Relaxed structures: MgZnO2

One point defect at a time was put into MgZnO2: O vacancy (next to 3 Mg and 1 Zn); Mg vacancy. The perfect cell has 28 atoms. Its lattice was held, and the atoms relaxed.

A neutral O vacancy (next to 3 Mg and 1 Zn) in MgZnO2 (R3m), 28-atom cell, relaxed in PBE (VASP):
{"group": "R3", "cell": {"a": 8.653, "c": 15.907}, "sites": [["Mg", "3a", 0, 0, 0.716], ["Mg", "9b", 0.046, 0.8105, 0.381], ["Mg", "9b", 0.1389, 0.4224, 0.7177], ["O", "3a", 0, 0, 0.5908], ["O", "9b", 0.0446, 0.8077, 0.7549], ["O", "9b", 0.0474, 0.8137, 0.2559], ["O", "9b", 0.1425, 0.4294, 0.0884], ["O", "9b", 0.145, 0.4303, 0.593], ["Zn", "3a", 0, 0, 0.1951], ["Zn", "9b", 0.0487, 0.8079, 0.8814], ["Zn", "9b", 0.142, 0.4268, 0.2145]]}

A neutral Mg vacancy in MgZnO2 (R3m), 28-atom cell, spin-polarized, relaxed in PBE (VASP):
{"group": "R3", "cell": {"a": 8.653, "c": 15.907}, "sites": [["Mg", "9b", 0.0483, 0.8105, 0.6681], ["Mg", "9b", 0.1401, 0.4288, 0.001], ["O", "3a", 0, 0, 0.3731], ["O", "3a", 0, 0, 0.862], ["O", "9b", 0.0485, 0.8113, 0.5429], ["O", "9b", 0.0545, 0.787, 0.0464], ["O", "9b", 0.1421, 0.4292, 0.8763], ["O", "9b", 0.1428, 0.4297, 0.373], ["Zn", "3a", 0, 0, 0.4975], ["Zn", "9b", 0.0456, 0.8097, 0.1654], ["Zn", "9b", 0.1411, 0.427, 0.4988]]}
